Crystal record: V2NbSi2 (P4/mbm)

V2NbSi2 was modelled from Ti2NbSi2 (P4/mbm) by replacing Ti by V.

Method
Structure relaxed by r2SCAN in a DFT program. Relaxed separately: the hybrid HSE06, PBEsol and the hybrid HSE12.

Computing times, on virtual CPUs of a shared AMD EPYC server
Method | k-points | One run
r2SCAN | 5×5×10 | 49 s on 1 CPU
PBEsol | 5×5×10 | 26 s on 1 CPU
r2SCAN+SOC | 5×5×10 | 54 s on 2 CPUs
HSE12 | 5×5×10 | 66 s on 4 CPUs
HSE06 | 5×5×10 | 65 s on 4 CPUs
One run is the wall time to compute the 10-atom cell from scratch, at fixed geometry with those k-points, plus any analysis of its bands, orbitals and charges, which differs between methods.

HSE06 tends to make a metal's bands too wide and its moments too large, so a GGA is often nearer to measurement. HSE12 tends to make a metal's bands too wide and its moments too large, so a GGA is often nearer to measurement. HSE12 is a refit of the screened hybrid HSE06, with more exact exchange. The density of states is a broadened average over interpolated bands, and can be 20% or more from the value at the Fermi level itself.

Properties
Method | Formation energy (eV/atom) | Volume per atom (Å³) | Bulk modulus (GPa) | Density of states at E_F (states/eV per atom)
r2SCAN | −0.531 | 13.98 | n/a | 0.75
HSE06 | −0.610 | 13.78 | n/a | 0.51
PBEsol | −0.551 | 13.77 | 199 | 0.86
HSE12 | n/a | 13.70 | n/a | 0.44

It has no band gap in r2SCAN, and the states at the Fermi level are mainly V d and Nb d. It has none in HSE12 or HSE06 either. The machine-learned potential SevenNet-l3i5 has no result, as it relaxes the crystal to another structure.

Stability
At 0 K, PBEsol finds no imaginary vibration in a supercell of 160 atoms, though HSE06 finds it unstable, with imaginary vibration at the zone centre (down to 130i cm⁻¹).

Structure
{"space_group": "P4/mbm (No. 127)", "abc_angstrom": [6.582, 6.582, 3.226], "angles": [90, 90, 90], "sites": [["Si", "4h", 0.1275, 0.3725, 0.5], ["V", "4g", 0.3304, 0.1696, 0], ["Nb", "2b", 0, 0, 0.5]]}